MnPtH6 (R-3)

MnPtH6 was derived from MnPtF6 (R-3) by replacing F by H.

How was it computed?
Our DFT code relaxed the cell in HSE06, with our DFT code's soft PAW datasets, plane waves to 420 eV, Gaussian smearing of 0.02 eV, and energies, forces and stresses corrected to twice the k-points along each axis by r2SCAN's change. That geometry also served for local-orbital LDA+U (SIESTA; U = 3.5 eV on Mn 3d). A copy was also relaxed with r2SCAN (our DFT code).

Computing times, on virtual CPUs of a shared AMD EPYC server
Method | k-points | One run
HSE06 (our DFT code) | 4×4×4 | 44 s on 2 CPUs
r2SCAN (our DFT code) | 7×7×7 | 81 s on 1 CPU
LDA+U (SIESTA) | 7×7×7 | not given
r2SCAN+rVV10 (our DFT code) | 7×7×7 | 67 s on 2 CPUs
TASK (GPAW) | 7×7×7 | not given
PBEsol+DMFT (w2dynamics) | 10×10×10 | not given
One run is the wall time to compute the 16-atom cell from scratch, at fixed geometry with those k-points, plus any analysis of its bands, orbitals and charges, which differs between methods. Semilocal runs correct the energies, forces and stresses of HSE06 (our DFT code) for a coarse k-mesh, and a single run's time leaves them out. DMFT's k-points and times are for primitive cells, which can have fewer atoms, and one run covers its bands and all the iterations of its loop.

Spin-orbit coupling is left out of the properties listed below, though the crystal holds Pt. The formation energy's elemental references include antiferromagnetic fcc Mn. The HSE06 k-mesh is coarse, which can put its gap about 0.05 eV off. Bulk MnPtH6 was computed with one antiparallel order, which can lower its symmetry. At its relaxed geometry under PBEsol, the parallel order ends about 195 meV per magnetic atom higher, and no other order was tried.

What does the calculation predict?
Property | HSE06 | r2SCAN | LDA+U
Band gap (eV) | 2.68 | 1.49 | 1.54
Formation energy (eV/atom) | −0.070 | −0.033 | n/a
Volume per atom (Å³) | 8.65 | 8.58 | n/a
Harmonic-mean electron mass (m_e) | n/a | 0.771 | 0.772
Harmonic-mean hole mass (m_e) | n/a | 0.42 | 0.45

In HSE06 the gap is indirect. PBEsol in our DFT code disagrees on the band gap, giving 0.29 eV. LDA in the program GPAW disagrees on the band gap, giving 0.59 eV. Dynamical mean-field theory (PBEsol+DMFT in w2dynamics; U = 6.8 eV and J = 0.76 eV on Mn d) describes the paramagnet at 600 K. Such results depend on U and J, and a gap is typically 0.6 eV off. The paramagnet is an insulator, whose states are 22% Mn d just below the gap and 3% just above. It has a gap of about 1.7 eV and unscreened d moments of up to 4.8 μB.

What is known of its stability?
At 0 K, HSE06 finds no imaginary vibration at the zone centre.

Where are the atoms?
The crystal is trigonal, R-3 (No. 148, hexagonal axes), with a = 4.503 Å, c = 11.819 Å. Its sites are H 18f (0.0488, 0.3545, 0.2442); Mn 3a (0, 0, 0); Pt 3b (0, 0, 1/2). Mn has 6 H at 1.98 Å.